Cr4N3 (I4/mmm)

This crystal was built from Nb4N3 (I4/mmm) by replacing Nb by Cr.

We optimised the atoms and lattice with plane-wave PBEsol in VASP, keeping the symmetry. For comparison we relaxed it with the machine-learned potential PET-OMat-S.

Computing times, on virtual CPUs of a shared server
Method | k-points | One run
PBEsol (VASP) | 12×12×12 | 8.3 min on 6 CPUs
PET-OMat-S | n/a | under 1 s on 1 CPU
One run is the wall time to compute the 7-atom cell from scratch, at fixed geometry with those k-points, plus any analysis of its bands, orbitals and charges, which differs between methods.

A machine-learned potential finds that this structure, once disturbed, distorts and gains at least 11 meV per atom. Bulk Cr4N3 was computed with parallel spins. At its relaxed geometry under PBEsol, one antiparallel start ends within 15 meV per magnetic atom, so the true order is left open.

The crystal is tetragonal (I4/mmm). Its primitive cell in POSCAR format:
Cr4N3
1.0
-1.9874 -1.9874 3.9228
1.9874 1.9874 3.9228
-1.9874 1.9874 -3.9228
N Cr
3 4
Direct
0.25 0.75 0.5
0.75 0.25 0.5
0 0 0
0 0.5 0.5
0.7423 0.7423 0
0.2577 0.2577 0
0.5 0 0.5

Property | Method and value
Formation energy (eV/atom) | PET-OMat-S gives −0.412
Volume per atom (Å³) | PET-OMat-S gives 9.17
Bulk modulus (GPa) | PET-OMat-S gives 158

At 0 K, PET-OMat-S finds it unstable, with imaginary vibration at the zone centre (down to 47i cm⁻¹).